Relaxed structures: MnFe2Ni9

Biaxial strain was applied to MnFe2Ni9 in the (0001) plane. Positive strain is tensile. Indices refer to the conventional cell of the ordered crystal (P-3m1). On the cubic axes of the simpler crystal in which Mn and Fe aren't told apart, (0001) is of the type {111}. The atoms and the rest of the lattice relaxed, so that the only stress is the imposed one.

MnFe2Ni9 (P-3m1), -1.5% biaxial strain in the (0001) plane, spin-polarized, relaxed in PBEsol (VASP):
{"group": "P-3m1", "cell": {"a": 4.868, "c": 6.109}, "sites": [["Fe", "2d", "1/3", "2/3", 0.1683], ["Mn", "1b", 0, 0, 0.5], ["Ni", "3f", 0, 0.5, 0.5], ["Ni", "6i", 0.1674, 0.3348, 0.8351]]}

MnFe2Ni9 (P-3m1), -0.75% biaxial strain in the (0001) plane, spin-polarized, relaxed in PBEsol (VASP):
{"group": "P-3m1", "cell": {"a": 4.905, "c": 6.083}, "sites": [["Fe", "2d", "1/3", "2/3", 0.1683], ["Mn", "1b", 0, 0, 0.5], ["Ni", "3f", 0, 0.5, 0.5], ["Ni", "6i", 0.1675, 0.3349, 0.8352]]}

MnFe2Ni9 (P-3m1), +0.75% biaxial strain in the (0001) plane, spin-polarized, relaxed in PBEsol (VASP):
{"group": "P-3m1", "cell": {"a": 4.979, "c": 6.032}, "sites": [["Fe", "2d", "1/3", "2/3", 0.1684], ["Mn", "1b", 0, 0, 0.5], ["Ni", "3f", 0, 0.5, 0.5], ["Ni", "6i", 0.1677, 0.3353, 0.8354]]}

MnFe2Ni9 (P-3m1), +1.5% biaxial strain in the (0001) plane, spin-polarized, relaxed in PBEsol (VASP):
{"group": "P-3m1", "cell": {"a": 5.016, "c": 6.006}, "sites": [["Fe", "2d", "1/3", "2/3", 0.1685], ["Mn", "1b", 0, 0, 0.5], ["Ni", "3f", 0, 0.5, 0.5], ["Ni", "6i", 0.1678, 0.3356, 0.8355]]}

MnFe2Ni9 (P-3m1), +1.5% biaxial strain in the (0001) plane, other dimensions held, spin-polarized, relaxed in PBEsol (VASP):
{"group": "P-3m1", "cell": {"a": 5.016, "c": 6.057}, "sites": [["Fe", "2d", "1/3", "2/3", 0.1685], ["Mn", "1b", 0, 0, 0.5], ["Ni", "3f", 0, 0.5, 0.5], ["Ni", "6i", 0.1678, 0.3355, 0.8356]]}
